Relaxed structures: Y2GeCl2

In Y2GeCl2, a fraction x of the Cl atoms was replaced by Br. Every composition used one cell of 10 atoms with 4 of these sites, and the atoms and the lattice relaxed.

Y2GeCl2 (C2/m), relaxed in r2SCAN+D3(BJ) (our DFT code):
{"group": "C2/m", "cell": {"a": 7.042, "b": 4.069, "c": 9.15, "beta": 90.0}, "sites": [["Cl", "4i", 0.1668, 0.5, 0.655], ["Ge", "2a", 0, 0, 0], ["Y", "4i", 0.1666, 0.5, 0.1758]]}

Y2GeCl2 (C2/m), relaxed in rVV10 (our DFT code):
{"group": "C2/m", "cell": {"a": 7.1, "b": 4.103, "c": 9.089, "beta": 90.0}, "sites": [["Cl", "4i", 0.1668, 0.5, 0.35], ["Ge", "2a", 0, 0, 0], ["Y", "4i", 0.1665, 0.5, 0.8207]]}

Y2GeCl2 (C2/m), relaxed in r2SCAN+D3(BJ)-ATM (our DFT code):
{"group": "C2/m", "cell": {"a": 7.05, "b": 4.072, "c": 9.198, "beta": 90.0}, "sites": [["Cl", "4i", 0.1667, 0.5, 0.6567], ["Ge", "2a", 0, 0, 0], ["Y", "4i", 0.1666, 0.5, 0.1748]]}

Y2GeCl2 (C2/m), relaxed in HSE06+D3(BJ) (our DFT code):
{"group": "C2/m", "cell": {"a": 6.994, "b": 4.04, "c": 8.954, "beta": 90.0}, "sites": [["Cl", "4i", 0.1668, 0.5, 0.3495], ["Ge", "2a", 0, 0, 0], ["Y", "4i", 0.1666, 0.5, 0.8213]]}

Y2GeCl2 (C2/m), relaxed in LDA (CP2K):
{"group": "C2/m", "cell": {"a": 6.857, "b": 3.963, "c": 8.875, "beta": 90.02}, "sites": [["Cl", "4i", 0.1668, 0.5, 0.3525], ["Ge", "2a", 0, 0, 0], ["Y", "4i", 0.1664, 0.5, 0.8181]]}

Y4Ge2BrCl3 (Cm), relaxed in rVV10 (our DFT code):
{"group": "Cm", "cell": {"a": 19.929, "b": 4.115, "c": 7.119, "beta": 110.91}, "sites": [["Br", "2a", 0.3195, 0, 0.6517], ["Cl", "2a", 0.1713, 0.5, 0.3354], ["Cl", "2a", 0.1718, 0, 0.8413], ["Cl", "2a", 0.3295, 0.5, 0.1639], ["Ge", "2a", 0.0004, 0, 0.0009], ["Ge", "2a", 0.0018, 0.5, 0.5013], ["Y", "2a", 0.0881, 0.5, 0.9223], ["Y", "2a", 0.0892, 0, 0.4218], ["Y", "2a", 0.4135, 0, 0.0832], ["Y", "2a", 0.4148, 0.5, 0.5783]]}

Y4Ge2BrCl3 (Cm), relaxed in HSE06+D3(BJ) (our DFT code):
{"group": "Cm", "cell": {"a": 19.605, "b": 4.05, "c": 7.009, "beta": 110.93}, "sites": [["Br", "2a", 0.32, 0, 0.6521], ["Cl", "2a", 0.1713, 0.5, 0.3354], ["Cl", "2a", 0.1719, 0, 0.8412], ["Cl", "2a", 0.3293, 0.5, 0.1638], ["Ge", "2a", 0.0004, 0, 0.0009], ["Ge", "2a", 0.0018, 0.5, 0.5012], ["Y", "2a", 0.088, 0.5, 0.9221], ["Y", "2a", 0.089, 0, 0.4216], ["Y", "2a", 0.4136, 0, 0.0831], ["Y", "2a", 0.4149, 0.5, 0.5786]]}

Y2GeBrCl (C2/m), relaxed in rVV10 (our DFT code):
{"group": "C2/m", "cell": {"a": 20.176, "b": 4.129, "c": 7.136, "beta": 109.81}, "sites": [["Br", "4i", 0.0719, 0, 0.7493], ["Cl", "4i", 0.0827, 0.5, 0.2542], ["Ge", "4i", 0.2488, 0.5, 0.7483], ["Y", "4i", 0.1638, 0, 0.4973], ["Y", "4i", 0.1657, 0.5, 0.0065]]}

Y2GeBrCl (C2/m), relaxed in HSE06+D3(BJ) (our DFT code):
{"group": "C2/m", "cell": {"a": 19.837, "b": 4.062, "c": 7.023, "beta": 109.95}, "sites": [["Br", "4i", 0.0722, 0, 0.7487], ["Cl", "4i", 0.0822, 0.5, 0.2525], ["Ge", "4i", 0.2488, 0.5, 0.7481], ["Y", "4i", 0.1637, 0, 0.4968], ["Y", "4i", 0.1657, 0.5, 0.0058]]}

Y2GeBrCl (C2/m), relaxed in LDA (CP2K):
{"group": "C2/m", "cell": {"a": 19.753, "b": 3.987, "c": 6.882, "beta": 109.41}, "sites": [["Br", "4i", 0.0716, 0, 0.75], ["Cl", "4i", 0.0821, 0.5, 0.2544], ["Ge", "4i", 0.2489, 0.5, 0.7481], ["Y", "4i", 0.163, 0, 0.4973], ["Y", "4i", 0.1649, 0.5, 0.006]]}

Y4Ge2Br3Cl (Cm), relaxed in rVV10 (our DFT code):
{"group": "Cm", "cell": {"a": 20.587, "b": 4.14, "c": 7.162, "beta": 110.35}, "sites": [["Br", "2a", 0.1753, 0, 0.8431], ["Br", "2a", 0.3257, 0, 0.6569], ["Br", "2a", 0.326, 0.5, 0.1612], ["Cl", "2a", 0.1656, 0.5, 0.3315], ["Ge", "2a", 0.0004, 0, 0.0008], ["Ge", "2a", 0.0017, 0.5, 0.5014], ["Y", "2a", 0.0843, 0.5, 0.9209], ["Y", "2a", 0.0854, 0, 0.4157], ["Y", "2a", 0.4174, 0, 0.0847], ["Y", "2a", 0.4182, 0.5, 0.584]]}

Y4Ge2Br3Cl (Cm), relaxed in HSE06+D3(BJ) (our DFT code):
{"group": "Cm", "cell": {"a": 20.217, "b": 4.07, "c": 7.044, "beta": 110.38}, "sites": [["Br", "2a", 0.1751, 0, 0.843], ["Br", "2a", 0.3256, 0, 0.6568], ["Br", "2a", 0.326, 0.5, 0.1613], ["Cl", "2a", 0.1661, 0.5, 0.3318], ["Ge", "2a", 0.0004, 0, 0.0008], ["Ge", "2a", 0.0016, 0.5, 0.5012], ["Y", "2a", 0.0843, 0.5, 0.9207], ["Y", "2a", 0.0855, 0, 0.416], ["Y", "2a", 0.4172, 0, 0.0845], ["Y", "2a", 0.4181, 0.5, 0.5839]]}

Y2GeBr2 (C2/m), relaxed in r2SCAN+D3(BJ) (our DFT code):
{"group": "C2/m", "cell": {"a": 7.13, "b": 4.12, "c": 9.815, "beta": 90.0}, "sites": [["Br", "4i", 0.1668, 0.5, 0.6602], ["Ge", "2a", 0, 0, 0], ["Y", "4i", 0.1666, 0.5, 0.1617]]}

Y2GeBr2 (C2/m), relaxed in rVV10 (our DFT code):
{"group": "C2/m", "cell": {"a": 7.186, "b": 4.153, "c": 9.775, "beta": 90.0}, "sites": [["Br", "4i", 0.1668, 0.5, 0.345], ["Ge", "2a", 0, 0, 0], ["Y", "4i", 0.1665, 0.5, 0.8357]]}

Y2GeBr2 (C2/m), relaxed in HSE06+D3(BJ) (our DFT code):
{"group": "C2/m", "cell": {"a": 7.065, "b": 4.082, "c": 9.604, "beta": 90.0}, "sites": [["Br", "4i", 0.1668, 0.5, 0.3447], ["Ge", "2a", 0, 0, 0], ["Y", "4i", 0.1666, 0.5, 0.8356]]}

Y2GeBr2 (C2/m), relaxed in LDA (CP2K):
{"group": "C2/m", "cell": {"a": 6.936, "b": 4.01, "c": 9.617, "beta": 90.01}, "sites": [["Br", "4i", 0.1669, 0.5, 0.3445], ["Ge", "2a", 0, 0, 0], ["Y", "4i", 0.1664, 0.5, 0.8346]]}
